Relaxed structures: Na2WO4

A uniaxial stress strained Na2WO4 along [111]. Positive strain is tensile. The atoms and the rest of the lattice relaxed, so that the only stress is the imposed one.

Na2WO4 (Fd-3m), relaxed in PBEsol:
{"group": "Fd-3m", "origin": 2, "cell": {"a": 9.11}, "sites": [["Na", "16c", 0, 0, 0], ["O", "32e", 0.0117, 0.0117, 0.7383], ["W", "8b", 0.125, 0.125, 0.625]]}

Na2WO4 (Fd-3m), -1.5% uniaxial strain along [111], relaxed in PBEsol:
{"group": "R-3m", "cell": {"a": 6.47, "c": 15.542}, "sites": [["Na", "3a", 0, 0, 0], ["Na", "9d", 0, 0.5, 0.5], ["O", "6c", 0, 0, 0.2597], ["O", "18h", 0.0322, 0.5161, 0.2541], ["W", "6c", 0, 0, 0.3746]]}

Na2WO4 (Fd-3m), -3% uniaxial strain along [111], relaxed in PBEsol:
{"group": "R-3m", "cell": {"a": 6.501, "c": 15.305}, "sites": [["Na", "3a", 0, 0, 0], ["Na", "9d", 0, 0.5, 0.5], ["O", "6c", 0, 0, 0.2577], ["O", "18h", 0.0332, 0.5166, 0.2544], ["W", "6c", 0, 0, 0.3743]]}

Na2WO4 (Fd-3m), -4.5% uniaxial strain along [111], relaxed in PBEsol:
{"group": "R-3m", "cell": {"a": 6.533, "c": 15.068}, "sites": [["Na", "3a", 0, 0, 0], ["Na", "9d", 0, 0.5, 0.5], ["O", "6c", 0, 0, 0.2556], ["O", "18h", 0.0343, 0.5171, 0.2546], ["W", "6c", 0, 0, 0.374]]}

Na2WO4 (Fd-3m), -4.5% uniaxial strain along [111], other dimensions held, relaxed in PBEsol:
{"group": "R-3m", "cell": {"a": 6.441, "c": 15.068}, "sites": [["Na", "3a", 0, 0, 0], ["Na", "9d", 0, 0.5, 0.5], ["O", "6c", 0, 0, 0.2562], ["O", "18h", 0.0307, 0.5154, 0.254], ["W", "6c", 0, 0, 0.3744]]}
